Monoclinic RbMnFeF6 from first principles

The starting structure is that of CsCoNiF6 (Imma), with Co replaced by Fe, Ni replaced by Mn, and Cs replaced by Rb.

Method
VASP relaxed the atoms and the lattice in PBE+U, with PBE PAW potentials (F, Mn_pv, Fe_pv, Rb_sv), a 520 eV cutoff, Gaussian smearing of 0.05 eV, U = 3.9 eV on Mn d, U = 5.3 eV on Fe d and 4×4×4 k-points along the computed cell's own vectors. r2SCAN was run once at that geometry, with no U, from the same starting spins. The spins are collinear and spin–orbit coupling is left out, so no moment has an orbital part. An atom's moment is the part within a sphere round it, so the atoms' moments needn't add up to the cell's. In a test, such moments on V to Ni lay typically 0.2 to 0.4 μB from measured ordered moments. In a test, a search of spin orders like the one below ended with antiparallel spins for three in four known antiferromagnets, and with parallel ones for seven in eight ferromagnets.

Computing times, on virtual CPUs of a shared server
Method | k-points | Work | Runs | Total CPU time
PBE+U (VASP) | 4×4×4 | 1 cell of 18 atoms, relaxed | 6 | 4.1 h
r2SCAN (VASP) | 4×4×4 | 1 cell of 18 atoms, fixed geometry | 1 | 5.3 h
A total includes any relaxation, mostly from another method's geometry, and further runs for band edges, spin states, other properties or references, whose cells and meshes can differ.

The relaxed crystal lies within 0.1 Å of the higher symmetry Imma. In a test of crystals so near a higher symmetry, about one in twenty had stopped over 1 meV per atom short of its minimum. The PBE+U formation energy is against the pure elements, each relaxed by the same method but with no U on Mn or Fe. It includes the fitted corrections of Wang et al. (2021) that the Materials Project uses: −0.462 eV for each F, −1.668 eV for each Mn and −2.256 eV for each Fe. In a test on known compounds, such values lay typically 0.05 eV per atom from measured enthalpies, and over 0.18 in one case of ten. It doesn't show whether the crystal is stable against other compounds.

Structure
The crystal is monoclinic (C2/c). Its 18-atom cell in POSCAR format:
RbMnFeF6
1.0
-3.7448 3.7949 5.3577
3.7448 -3.7949 5.3577
3.7604 3.8102 -5.3577
F Mn Fe Rb
12 2 2 2
Direct
0.299 0.049 0.25
0.9136 0.6636 0.25
0.3409 0.6901 0.2746
0.9155 0.0663 0.2254
0.3347 0.0577 0.6422
0.9154 0.6924 0.8578
0.701 0.951 0.75
0.0864 0.3364 0.75
0.6591 0.3099 0.7254
0.0845 0.9337 0.7746
0.6653 0.9423 0.3578
0.0846 0.3076 0.1422
0 0 0.5
0 0.5 0
0 0 0
0.5 0 0.5
0.361 0.611 0.75
0.639 0.389 0.25

Spin moments in μB, in the same order of atoms:
PBE+U: 0.00 0.00 −0.10 0.10 −0.07 0.07 0.00 0.00 −0.10 0.10 −0.07 0.07 4.66 −4.66 4.41 −4.41 0.00 0.00
r2SCAN: 0.00 0.00 −0.12 0.12 −0.08 0.08 0.00 0.00 −0.12 0.12 −0.08 0.08 4.57 −4.57 4.24 −4.24 0.00 0.00

Results
Net spin moment of the 18-atom cell: PBE+U gives 0.00 μB, r2SCAN gives 0.00 μB
Formation energy: PBE+U gives −2.897 eV/atom
Volume: PBE+U gives 16.99 Å³ per atom

In PBE+U the state given has antiparallel spins that cancel, and a gap at the computed k-points. Its spins started with sizes of 5 μB on Mn and 5 μB on Fe. The crystal was first relaxed from a start with parallel spins, and two other patterns of signs were then tried at that geometry. The lower lay 46 meV per atom of Fe or Mn below the first state, so it was relaxed in its turn and is the one given. The first had parallel spins, with a net moment of 20.00 μB for this cell. An order that wasn't tried may lie lower. The relaxation kept the symmetry of the atoms and their starting spins. Any distortions of under 0.02 Å were then averaged out. The crystal started in the space group Imma and ended in C2/c. That change may belong to this one state at 0 K, and need not be seen in a sample.